Computed properties of ZnYAlSeTe3 (P1)

This crystal was built from ZnInAlSeTe3 (P1) by replacing In by Y.

We optimised the atoms and lattice with plane-wave PBEsol in VASP. We then ran the hybrid HSE06 (VASP) on the result. For comparison we relaxed it with the machine-learned potential MACE-MPA-0.

Computing times, on virtual CPUs of a shared AMD EPYC server
Method | k-points | One run
PBEsol (VASP) | 7×7×6 | 2.8 min on 6 CPUs
HSE06 (VASP) | 4×4×3 | 17 min on 16 CPUs
MACE-MPA-0 | n/a | under 1 s on 1 CPU
One run is the wall time to compute the 7-atom cell from scratch, at fixed geometry with those k-points, plus any analysis of its bands, orbitals and charges, which differs between methods.

An atom moved by 0.9 Å as the cell relaxed, so its bonds may not be those that it was built with. The cell's proportions changed by 40% as it relaxed. Spin-orbit coupling is left out of the properties listed below, though the crystal holds Te.

The crystal is triclinic (P1). Its primitive cell in fractional coordinates:
a, b, c = 5.665, 5.773, 8.684 Å; α, β, γ = 61.55°, 62.42°, 91.7°
Al 0.5535 0.4759 0.0033
Zn 0.0091 0.037 0.999
Se 0.5883 0.0659 0.2377
Y 0.6072 0.1028 0.5423
Te 0.1357 0.6057 0.2146
Te 0.4789 0.466 0.7281
Te 0.9628 0.953 0.7369

Y has 1 Se at 2.80 and 5 Te at 3.04 to 3.12 Å; Al has 1 Se at 2.37 and 3 Te at 2.63 to 2.64 Å; Zn has 1 Se at 2.40 and 3 Te at 2.65 to 2.67 Å.

Property | Method and value
Band gap (eV) | PBEsol gives 1.18, HSE06 gives 1.98
Formation energy (eV/atom) | PBEsol gives −0.734, MACE-MPA-0 gives −0.798
Volume per atom (Å³) | PBEsol gives 29.94, MACE-MPA-0 gives 31.49
Bulk modulus (GPa) | MACE-MPA-0 gives 37

In PBEsol the gap is indirect; the valence edge is mainly Te p and Se p; the conduction edge is mainly Y d.

At 0 K, MACE-MPA-0 finds no imaginary vibration in a supercell of 56 atoms.